BeCd4SeTe4 (Imm2)

This crystal was modelled from MgHg4SeTe4 (Imm2; itself made from MgHg4Te5 by substitution) by replacing Hg by Cd, then replacing Mg by Be.

The geometry is from HSE06 (our DFT code, 420 eV cutoff) under symmetry constraints. Values from r2SCAN (our DFT code) and the machine-learned potential PET-OMat-S follow a separate relaxation.

Computing times, on virtual CPUs of a shared AMD EPYC server
Method | k-points | One run
HSE06 (our DFT code) | 4×4×4 | 70 s on 4 CPUs
r2SCAN (our DFT code) | 6×6×6 | 2.9 min on 1 CPU
LAK (VASP) | 6×6×6 | not given
r2SCAN0 (VASP) | 3×3×3 | not given
PET-OMat-S | n/a | under 1 s on 1 CPU
One run is the wall time to compute the 10-atom cell from scratch, at fixed geometry with those k-points, plus any analysis of its bands, orbitals and charges, which differs between methods. Semilocal runs correct the energies, forces and stresses of HSE06 (our DFT code) for a coarse k-mesh, and a single run's time leaves them out.

Spin-orbit coupling is left out of the properties listed below, though the crystal holds Te. The HSE06 k-mesh is coarse, which can put its gap about 0.05 eV off.

The crystal is orthorhombic (Imm2). Its primitive cell in POSCAR format:
BeCd4SeTe4
1.0
0 -4.4238 0
-4.3954 0 0
2.1977 -2.2119 -16.0061
Be Se Te Cd
1 1 4 4
Direct
0.505 0.495 0.99
0.5377 0.9623 0.9245
0.7488 0.7512 0.5024
0.14 0.36 0.72
0.9668 0.5332 0.0663
0.3577 0.1423 0.2846
0.9118 0.0882 0.1765
0.3029 0.6971 0.3942
0.694 0.306 0.612
0.0853 0.9147 0.8295

Property | Method and value
Band gap (eV) | HSE06 gives 1.62, r2SCAN gives 1.28
Formation energy (eV/atom) | HSE06 gives −0.561, r2SCAN gives −0.539, PET-OMat-S gives −0.430
Volume per atom (Å³) | HSE06 gives 31.12, r2SCAN gives 31.13, PET-OMat-S gives 31.94
Bulk modulus (GPa) | PET-OMat-S gives 40

In HSE06 the gap is direct. r2SCAN0 typically makes a semiconductor's gap 0.7 eV too wide. The hybrid r2SCAN0 in the program VASP disagrees on the band gap, giving 2.56 eV. LDA in the program VASP disagrees on the band gap, giving 0.58 eV.

At 0 K, HSE06 finds no imaginary vibration at the zone centre.